Tetragonal IrNi3Cu3 from first principles

IrNi3Cu3 was built from CoNi3Cu3 (I4mm; itself made from Cu by substitution) by replacing Co by Ir.

We optimised the atoms and lattice with plane-wave PBEsol in VASP, keeping the symmetry. We then ran r2SCAN (VASP) on the result. For comparison we relaxed it with the machine-learned potential MACE-MPA-0.

Computing times, on virtual CPUs of a shared Intel Xeon server
Method | k-points | One run
PBEsol (VASP) | 16×16×16 | not given
r2SCAN (VASP) | 16×16×16 | not given
MACE-MPA-0 | n/a | under 1 s on 1 CPU
PBEsol+DMFT (w2dynamics) | 14×14×14 | 12 min on 16 CPUs
One run is the wall time to compute the 7-atom cell from scratch, at fixed geometry with those k-points, plus any analysis of its bands, orbitals and charges, which differs between methods. DMFT's k-points and times are for primitive cells, which can have fewer atoms, and one run covers its bands and all the iterations of its loop.

The density of states is a broadened average over interpolated bands, and can be 20% or more from the value at the Fermi level itself. The spins were started parallel, and another order may lie lower. The k-mesh alone can make changes of about 3% in the density of states, so its trend here is hardly resolved.

{"space_group": "I4mm (No. 107)", "abc_angstrom": [2.556, 2.556, 24.545], "angles": [90, 90, 90], "sites": [["Ir", "2a", 0, 0, 0.5723], ["Ni", "2a", 0, 0, 0.7215], ["Ni", "2a", 0, 0, 0.287], ["Ni", "2a", 0, 0, 0.8527], ["Cu", "2a", 0, 0, 0.9937], ["Cu", "2a", 0, 0, 0.151], ["Cu", "2a", 0, 0, 0.4219]]}

Property | Method and value
Formation energy (eV/atom) | PBEsol gives 0.100, MACE-MPA-0 gives 0.089
Spin moment per atom (μB) | PBEsol gives 0.23, r2SCAN gives 0.31
Volume per atom (Å³) | PBEsol gives 11.46, MACE-MPA-0 gives 11.98
Bulk modulus (GPa) | MACE-MPA-0 gives 188
Density of states at E_F (states/eV per atom) | PBEsol gives 1.14, r2SCAN gives 0.89

It has no band gap in PBEsol, and the states at the Fermi level are mainly Ni d and Ir d. Dynamical mean-field theory (PBEsol+DMFT in w2dynamics; U = 8.5 eV and J = 0.93 eV on Ni d) describes the paramagnet at 600 K. Such results depend on U and J. The paramagnet is a Fermi liquid. It has a mass enhancement of 1.9 and no large unscreened d moment.

At 0 K, MACE-MPA-0 finds no imaginary vibration at the zone centre. In PBEsol it is unstable against its elements.